Relaxed structures: BaSrZr2O6

A uniaxial stress strained BaSrZr2O6 along [001]. Positive strain is tensile. Indices refer to the conventional cell of the ordered crystal (Amm2). On the cubic axes of the simpler crystal in which Sr and Ba aren't told apart, [001] is of the type <110>. The atoms and the rest of the lattice relaxed, so that the only stress is the imposed one.

BaSrZr2O6 (Amm2), unstable to distortion according to a learned potential, relaxed in PBEsol:
{"group": "Amm2", "cell": {"a": 8.302, "b": 5.873, "c": 5.894}, "sites": [["Ba", "2b", 0.5, 0, 0.9986], ["O", "2a", 0, 0, 0.5227], ["O", "2b", 0.5, 0, 0.5111], ["O", "8f", 0.2445, 0.2454, 0.7624], ["Sr", "2a", 0, 0, 0.9739], ["Zr", "4c", 0.2473, 0, 0.501]]}

BaSrZr2O6 (Amm2), -2.4% uniaxial strain along [001], relaxed in PBEsol:
{"group": "Amm2", "cell": {"a": 8.336, "b": 5.927, "c": 5.753}, "sites": [["Ba", "2b", 0.5, 0, 0.0056], ["O", "2a", 0, 0, 0.5062], ["O", "2b", 0.5, 0, 0.5058], ["O", "8f", 0.2438, 0.2498, 0.756], ["Sr", "2a", 0, 0, 0.0048], ["Zr", "4c", 0.247, 0, 0.5056]]}

BaSrZr2O6 (Amm2), -1.2% uniaxial strain along [001], relaxed in PBEsol:
{"group": "Amm2", "cell": {"a": 8.318, "b": 5.899, "c": 5.823}, "sites": [["Ba", "2b", 0.5, 0, 0.0007], ["O", "2a", 0, 0, 0.5181], ["O", "2b", 0.5, 0, 0.5087], ["O", "8f", 0.2442, 0.246, 0.7611], ["Sr", "2a", 0, 0, 0.9822], ["Zr", "4c", 0.2472, 0, 0.502]]}

BaSrZr2O6 (Amm2), +1.2% uniaxial strain along [001], relaxed in PBEsol:
{"group": "Amm2", "cell": {"a": 8.285, "b": 5.848, "c": 5.965}, "sites": [["Ba", "2b", 0.5, 0, 0.9964], ["O", "2a", 0, 0, 0.5265], ["O", "2b", 0.5, 0, 0.5136], ["O", "8f", 0.2448, 0.2449, 0.7637], ["Sr", "2a", 0, 0, 0.9664], ["Zr", "4c", 0.2474, 0, 0.5]]}

BaSrZr2O6 (Amm2), +2.4% uniaxial strain along [001], relaxed in PBEsol:
{"group": "Amm2", "cell": {"a": 8.269, "b": 5.826, "c": 6.036}, "sites": [["Ba", "2b", 0.5, 0, 0.9931], ["O", "2a", 0, 0, 0.5294], ["O", "2b", 0.5, 0, 0.5167], ["O", "8f", 0.2451, 0.2445, 0.7652], ["Sr", "2a", 0, 0, 0.9597], ["Zr", "4c", 0.2476, 0, 0.499]]}

BaSrZr2O6 (Amm2), +2.4% uniaxial strain along [001], other dimensions held, relaxed in PBEsol:
{"group": "Amm2", "cell": {"a": 8.302, "b": 5.873, "c": 6.036}, "sites": [["Ba", "2b", 0.5, 0, 0.9923], ["O", "2a", 0, 0, 0.5291], ["O", "2b", 0.5, 0, 0.5164], ["O", "8f", 0.2453, 0.2444, 0.7659], ["Sr", "2a", 0, 0, 0.9586], ["Zr", "4c", 0.2476, 0, 0.4988]]}
